Orthorhombic RhCo2Ni2C2 from first principles

The starting structure is that of Li2Rh3B2 (Pbam), with Li replaced by Ni, B replaced by C, and the Rh on one of its sites replaced by Co.

VASP relaxed the atoms and the lattice in PBE, with PBE PAW potentials (C, Co, Ni_pv, Rh_pv), a 520 eV cutoff, Gaussian smearing of 0.1 eV and 4×4×9 k-points along the computed cell's own vectors. The spins are collinear and spin–orbit coupling is left out, so no moment has an orbital part. An atom's moment is the part within a sphere round it, so the atoms' moments needn't add up to the cell's. In a test, a search of spin orders like the one below ended with antiparallel spins for three in four known antiferromagnets, and with parallel ones for seven in eight ferromagnets.

Computing times, on virtual CPUs of a shared Intel Xeon server
Method | k-points | Work | Runs | Total CPU time
PBE (VASP) | 4×4×9 | 1 cell of 14 atoms, relaxed | 6 | 6.7 h
A total includes any relaxation, mostly from another method's geometry, and further runs for band edges, spin states, other properties or references, whose cells and meshes can differ.

The atoms moved far, or the cell changed much in shape, as it relaxed. So its bonds may not be those of the starting structure. The PBE formation energy is against the pure elements, each relaxed by the same method, and has no fitted corrections. In a test on known compounds, such values lay typically 0.05 eV per atom from measured enthalpies, and over 0.18 in one case of ten.

The crystal is orthorhombic, Pbam (No. 55), with a = 6.849 Å, b = 7.104 Å, c = 2.956 Å. These and the sites are of the conventional cell, and the computed one has 14 atoms.

Element | Site | Position | Spin moment in PBE (μB)
C | 4h | 0.0511, 0.2155, 1/2 | −0.01
Co | 4g | 0.1094, 0.3564, 0 | 0.18
Ni | 4h | 0.3174, 0.1404, 1/2 | 0.02
Rh | 2a | 0, 0, 0 | 0.05

Net spin moment of the 14-atom cell: PBE gives 0.83 μB
Formation energy: PBE gives 0.251 eV/atom
Volume: PBE gives 10.27 Å³ per atom

In PBE the state given has parallel spins, and no gap or one of under 0.1 eV. Its spins started with sizes of 2.5 μB on Co and 1.5 μB on Ni. The crystal was first relaxed from a start with parallel spins, and two other patterns of signs were then tried at that geometry. The first state is the one given. The nearest other had no atom with a moment of 0.1 μB or more, with a net moment of 0.00 μB for this cell, and lay within 1 meV per atom of Co or Ni of it, above or below. So small a difference leaves the true order open. The relaxation kept the symmetry of the atoms and their starting spins. Any distortions of under 0.02 Å were then averaged out.

As the formation energy is positive, the crystal is unstable against its elements in this method.